Relaxed structures: Al3As2Sb

One point defect at a time was put into Al3As2Sb: Al-on-As antisite (site 4 of 4); Sb vacancy (site 2 of 2). The perfect cell has 36 atoms. Its lattice was held, and the atoms relaxed.

A neutral Al-on-As antisite (site 4 of 4) in Al3As2Sb (P3m1), 36-atom cell, relaxed in PBE (VASP):
{"group": "P31m", "cell": {"a": 7.203, "c": 20.577}, "sites": [["Al", "1a", 0, 0, 0.0371], ["Al", "1a", 0, 0, 0.1577], ["Al", "1a", 0, 0, 0.4938], ["Al", "1a", 0, 0, 0.8376], ["Al", "2b", "1/3", "2/3", 0.1545], ["Al", "2b", "1/3", "2/3", 0.4969], ["Al", "2b", "1/3", "2/3", 0.8335], ["Al", "3c", 0, 0.3314, 0.6774], ["Al", "3c", 0, 0.3368, 0.3387], ["Al", "3c", 0, 0.3388, 0.9929], ["As", "1a", 0, 0, 0.3736], ["As", "1a", 0, 0, 0.7159], ["As", "2b", "1/3", "2/3", 0.0341], ["As", "2b", "1/3", "2/3", 0.377], ["As", "2b", "1/3", "2/3", 0.7128], ["As", "3c", 0, 0.3376, 0.872], ["Sb", "3c", 0, 0.3308, 0.547], ["Sb", "3c", 0, 0.3362, 0.2089]]}

A neutral Sb vacancy (site 2 of 2) in Al3As2Sb (P3m1), 36-atom cell, spin-polarized, relaxed in PBE (VASP):
{"group": "P31m", "cell": {"a": 7.203, "c": 20.577}, "sites": [["Al", "1a", 0, 0, 0.3674], ["Al", "1a", 0, 0, 0.6771], ["Al", "1a", 0, 0, 0.9925], ["Al", "2b", "1/3", "2/3", 0.0005], ["Al", "2b", "1/3", "2/3", 0.3276], ["Al", "2b", "1/3", "2/3", 0.6771], ["Al", "3c", 0, 0.6629, 0.4938], ["Al", "3c", 0, 0.6645, 0.8373], ["Al", "3c", 0, 0.7429, 0.1577], ["As", "1a", 0, 0, 0.8717], ["As", "2b", "1/3", "2/3", 0.8772], ["As", "3c", 0, 0.6584, 0.3717], ["As", "3c", 0, 0.6656, 0.7148], ["As", "3c", 0, 0.6743, 0.0364], ["Sb", "1a", 0, 0, 0.5432], ["Sb", "2b", "1/3", "2/3", 0.1974], ["Sb", "2b", "1/3", "2/3", 0.5456]]}
